Relaxed structures: SnCu

The amount of In in SnCu was varied, by putting it in place of one Sn atom in cells of 32, 16 and 8 atoms. In each cell the atoms and the lattice relaxed.

SnCu (P63/mmc), relaxed in BEEF-vdW (VASP):
{"group": "P6_3/mmc", "cell": {"a": 4.241, "c": 5.121}, "sites": [["Cu", "2a", 0, 0, 0], ["Sn", "2c", "1/3", "2/3", 0.25]]}

In substituting for Sn in SnCu (P63/mmc), 6.25% In, relaxed in r2SCAN (our DFT code):
{"group": "P-6m2", "cell": {"a": 8.259, "c": 10.069}, "sites": [["Cu", "2h", "1/3", "2/3", 0.1247], ["Cu", "2h", "1/3", "2/3", 0.3741], ["Cu", "6n", 0.3329, 0.1664, 0.3752], ["Cu", "6n", 0.3363, 0.1682, 0.1252], ["In", "1a", 0, 0, 0], ["Sn", "1b", 0, 0, 0.5], ["Sn", "2i", "2/3", "1/3", 0.2521], ["Sn", "3j", 0.0002, 0.5001, 0], ["Sn", "3k", 0.0009, 0.5004, 0.5], ["Sn", "6n", 0.1659, 0.3318, 0.2481]]}

In substituting for Sn in SnCu (P63/mmc), 6.25% In, relaxed in PBEsol (our DFT code):
{"group": "P-6m2", "cell": {"a": 8.215, "c": 10.008}, "sites": [["Cu", "2h", "1/3", "2/3", 0.1248], ["Cu", "2h", "1/3", "2/3", 0.3742], ["Cu", "6n", 0.3331, 0.1665, 0.3752], ["Cu", "6n", 0.3359, 0.168, 0.1251], ["In", "1a", 0, 0, 0], ["Sn", "1b", 0, 0, 0.5], ["Sn", "2i", "2/3", "1/3", 0.2518], ["Sn", "3j", 0.0002, 0.5001, 0], ["Sn", "3k", 0.0009, 0.5004, 0.5], ["Sn", "6n", 0.1659, 0.3318, 0.2484]]}

In substituting for Sn in SnCu (P63/mmc), 6.25% In, relaxed in BEEF-vdW (VASP):
{"group": "P-6m2", "cell": {"a": 8.45, "c": 10.305}, "sites": [["Cu", "2h", "1/3", "2/3", 0.1248], ["Cu", "2h", "1/3", "2/3", 0.3741], ["Cu", "6n", 0.333, 0.1665, 0.3753], ["Cu", "6n", 0.3361, 0.168, 0.1252], ["In", "1a", 0, 0, 0], ["Sn", "1b", 0, 0, 0.5], ["Sn", "2i", "2/3", "1/3", 0.2522], ["Sn", "3j", 0.0002, 0.5001, 0], ["Sn", "3k", 0.0011, 0.5005, 0.5], ["Sn", "6n", 0.1661, 0.3322, 0.2488]]}

In substituting for Sn in SnCu (P63/mmc), 12.5% In, relaxed in r2SCAN (our DFT code):
{"group": "Fmm2", "cell": {"a": 8.258, "b": 10.043, "c": 14.275}, "sites": [["Cu", "8c", 0, 0.1245, 0.6247], ["Cu", "8c", 0, 0.1263, 0.1266], ["Cu", "16e", 0.2469, 0.1251, 0.3743], ["In", "4a", 0, 0, 0.9585], ["Sn", "4a", 0, 0, 0.4583], ["Sn", "8b", 0.25, 0.25, 0.0415], ["Sn", "8c", 0, 0.2456, 0.7925], ["Sn", "8d", 0.2494, 0, 0.2078]]}

In substituting for Sn in SnCu (P63/mmc), 12.5% In, relaxed in PBEsol (our DFT code):
{"group": "Fmm2", "cell": {"a": 8.213, "b": 9.987, "c": 14.196}, "sites": [["Cu", "8c", 0, 0.1247, 0.6247], ["Cu", "8c", 0, 0.126, 0.1263], ["Cu", "16e", 0.2474, 0.125, 0.3744], ["In", "4a", 0, 0, 0.9584], ["Sn", "4a", 0, 0, 0.4583], ["Sn", "8b", 0.25, 0.25, 0.0414], ["Sn", "8c", 0, 0.2463, 0.7925], ["Sn", "8d", 0.2496, 0, 0.2078]]}

In substituting for Sn in SnCu (P63/mmc), 12.5% In, relaxed in BEEF-vdW (VASP):
{"group": "Fmm2", "cell": {"a": 8.448, "b": 10.313, "c": 14.628}, "sites": [["Cu", "8c", 0, 0.1246, 0.6245], ["Cu", "8c", 0, 0.1263, 0.1267], ["Cu", "16e", 0.2463, 0.1251, 0.3744], ["In", "4a", 0, 0, 0.9586], ["Sn", "4a", 0, 0, 0.4585], ["Sn", "8b", 0.25, 0.25, 0.0415], ["Sn", "8c", 0, 0.2453, 0.7921], ["Sn", "8d", 0.2496, 0, 0.2079]]}

In substituting for Sn in SnCu (P63/mmc), 25% In, relaxed in r2SCAN (our DFT code):
8
Lattice="4.123 0 0 -2.0615 3.5707 0 0 0 10.0407" pbc="T T T"
In 0 2.38 1.255
Cu 0 0 2.514
Sn 2.062 1.19 3.736
Cu 0 0 5.016
Sn 0 2.38 6.275
Cu 0 0 7.535
Sn 2.062 1.19 8.815
Cu 0 0 10.037

In substituting for Sn in SnCu (P63/mmc), 25% In, relaxed in PBEsol (our DFT code):
8
Lattice="4.1009 0 0 -2.0504 3.5515 0 0 0 9.9795" pbc="T T T"
In 0 2.368 1.247
Cu 0 0 2.498
Sn 2.05 1.184 3.713
Cu 0 0 4.986
Sn 0 2.368 6.237
Cu 0 0 7.488
Sn 2.05 1.184 8.761
Cu 0 0 9.977

In substituting for Sn in SnCu (P63/mmc), 25% In, relaxed in BEEF-vdW (VASP):
8
Lattice="4.2218 0 0 -2.1109 3.6562 0 0 0 10.314" pbc="T T T"
In 0 2.437 1.289
Cu 0 0 2.585
Sn 2.111 1.219 3.853
Cu 0 0 5.154
Sn 0 2.437 6.446
Cu 0 0 7.738
Sn 2.111 1.219 9.039
Cu 0 0 10.308
